Orthorhombic Ag2AuCu5 from first principles

This crystal was built from Au3Cu5 (Cmmm) by replacing 66.7% of the Au by Ag in an ordered pattern.

We optimised the atoms and lattice with plane-wave r2SCAN, keeping the symmetry. For comparison we relaxed it with PBEsol and the machine-learned potential PET-MAD-S 1.6.

Computing times, on virtual CPUs of a shared AMD EPYC server
Method | k-points | One run
r2SCAN | 7×7×10 | 72 s on 1 CPU
PBEsol | 7×7×10 | 50 s on 1 CPU
PET-MAD-S 1.6 | n/a | under 1 s on 1 CPU
One run is the wall time to compute the 8-atom cell from scratch, at fixed geometry with those k-points, plus any analysis of its bands, orbitals and charges, which differs between methods.

The density of states is a broadened average over interpolated bands, and can be 20% or more from the value at the Fermi level itself.

The crystal is orthorhombic (Cmmm). Its primitive cell in POSCAR format:
Ag2AuCu5
1.0
3.7365 -3.8546 0
3.7365 3.8546 0
0 0 3.8176
Cu Au Ag
5 1 2
Direct
0 0 0
0 0.5 0
0.5 0 0
0.2496 0.2496 0.5
0.7504 0.7504 0.5
0.5 0.5 0
0.7636 0.2364 0.5
0.2364 0.7636 0.5

At 0 K, r2SCAN finds no imaginary vibration at the zone centre. In r2SCAN it is unstable against its elements.

Property | r2SCAN | PBEsol | PET-MAD-S 1.6
Formation energy (eV/atom) | 0.067 | 0.054 | 0.067
Volume per atom (Å³) | 13.75 | 13.46 | 13.80
Bulk modulus (GPa) | n/a | 153 | 123
Density of states within 0.4 eV of E_F (states/eV per atom) | 0.28 | 0.29 | n/a
Shear modulus (GPa) | n/a | 47 | 41
Debye temperature from elasticity (K) | n/a | 287 | 268

It has no band gap in r2SCAN.